Relaxed structures: LaPdIn2

The outermost plane of In on both faces of a (001) film of LaPdIn2 was replaced by Zn, Cd or Sn. The film has 12 atoms in its cell. They relaxed, at the in-plane lattice that an earlier step gave it.

A (001) film of LaPdIn2, about 11 Å thick, relaxed in PBEsol:
12
Lattice="4.6413 0 0 -2.3207 5.3104 0 0 0 23.4451" pbc="T T F"
In 0 4.076 6.629
La 0 0.863 7.819
Pd 2.321 3.139 8.044
In 0 3.731 9.532
In 2.321 1.362 10.215
Pd 0 2.08 11.723
La 2.321 4.434 11.723
In 2.321 1.362 13.23
In 0 3.731 13.913
Pd 2.321 3.139 15.401
La 0 0.863 15.627
In 0 4.076 16.816

A (001) film of LaPdIn2, about 11 Å thick, with Zn for the outermost In, relaxed in PBEsol:
12
Lattice="4.6413 0 0 -2.3207 5.3104 0 0 0 23.1889" pbc="T T F"
Zn 0 3.844 6.72
La 0 0.838 7.739
Pd 2.321 3.214 7.845
In 0 3.797 9.422
In 2.321 1.441 10.058
Pd 0 2.104 11.594
La 2.321 4.485 11.594
In 2.321 1.441 13.13
In 0 3.797 13.767
Pd 2.321 3.214 15.344
La 0 0.838 15.45
Zn 0 3.844 16.469

A (001) film of LaPdIn2, about 11 Å thick, with Cd for the outermost In, relaxed in PBEsol:
12
Lattice="4.6413 0 0 -2.3207 5.3104 0 0 0 23.1889" pbc="T T F"
Cd 0 3.935 6.442
La 0 0.845 7.786
Pd 2.321 3.14 7.876
In 0 3.792 9.387
In 2.321 1.422 10.086
Pd 0 2.118 11.594
La 2.321 4.468 11.594
In 2.321 1.422 13.103
In 0 3.792 13.802
Pd 2.321 3.14 15.313
La 0 0.845 15.403
Cd 0 3.935 16.747

A (001) film of LaPdIn2, about 11 Å thick, with Sn for the outermost In, relaxed in PBEsol:
12
Lattice="4.6413 0 0 -2.3207 5.3104 0 0 0 23.1889" pbc="T T F"
Sn 0 3.886 6.488
La 0 0.807 7.574
Pd 2.321 3.172 7.929
In 0 3.785 9.375
In 2.321 1.43 10.08
Pd 0 2.17 11.594
La 2.321 4.526 11.594
In 2.321 1.43 13.109
In 0 3.785 13.814
Pd 2.321 3.172 15.26
La 0 0.807 15.615
Sn 0 3.886 16.701
